Relaxed structures: Au2Ag4Sn3

In Au2Ag4Sn3, every Ag atom was replaced by Cu or Pd. Each began in the structure of Au2Ag4Sn3, and the atoms and the lattice relaxed within its symmetry.

Au2Pd4Sn3 (P-1), held on the lattice of Au2Ag4Sn3, relaxed in PBEsol (VASP):
{"group": "P-1", "cell": {"a": 4.965, "b": 4.978, "c": 8.447, "alpha": 77.89, "beta": 82.95, "gamma": 60.17}, "sites": [["Au", "2i", 0.4438, 0.6139, 0.2686], ["Pd", "2i", 0.2404, 0.0649, 0.6855], ["Pd", "2i", 0.3251, 0.3106, 0.0514], ["Sn", "1a", 0, 0, 0], ["Sn", "2i", 0.0948, 0.2528, 0.362]]}
